Computed properties of Pd3Co3GeSi2 (P-6)

This crystal was modelled from Pd3Ni3GeSi2 (P-6; itself made from PdNiSi by substitution) by replacing Ni by Co.

PBEsol: plane-wave DFT (VASP), gave the structure
MACE-MPA-0: machine-learned potential, relaxed for itself
r2SCAN+rVV10: meta-GGA DFT (VASP), at the PBEsol geometry

Computing times, on virtual CPUs of a shared server
Method | k-points | One run
PBEsol (VASP) | 6×6×9 | 3.5 min on 2 CPUs
r2SCAN+rVV10 (VASP) | 6×6×9 | 8 min on 6 CPUs
MACE-MPA-0 | n/a | under 1 s on 1 CPU
One run is the wall time to compute the 9-atom cell from scratch, at fixed geometry with those k-points, plus any analysis of its bands, orbitals and charges, which differs between methods.

The density of states is a broadened average over interpolated bands, and can be 20% or more from the value at the Fermi level itself. Bulk Pd3Co3GeSi2 was computed with parallel spins. At its relaxed geometry under PBEsol, one antiparallel start ends within 15 meV per magnetic atom, so the true order is left open.

The crystal is hexagonal (P-6). Its primitive cell in POSCAR format:
Pd3Co3GeSi2
1.0
-6.0272 0 0
3.0136 -5.2197 0
0 0 3.5861
Si Co Ge Pd
2 3 1 3
Direct
0.3333 0.6667 0
0.6667 0.3333 0.5
0.4202 0.086 0
0.914 0.3342 0
0.6658 0.5798 0
0 0 0
0.0778 0.7281 0.5
0.2719 0.3498 0.5
0.6502 0.9222 0.5

Property | PBEsol | MACE-MPA-0 | r2SCAN+rVV10
Formation energy (eV/atom) | −0.484 | −0.441 | n/a
Spin moment per atom (μB) | 0.19 | n/a | 0.39
Volume per atom (Å³) | 12.54 | 12.93 | n/a
Bulk modulus (GPa) | n/a | 176 | n/a
Density of states at E_F (states/eV per atom) | 0.91 | n/a | 0.44

It has no band gap in PBEsol, and the states at the Fermi level are mainly Co d.

At 0 K, MACE-MPA-0 finds no imaginary vibration in a supercell of 72 atoms.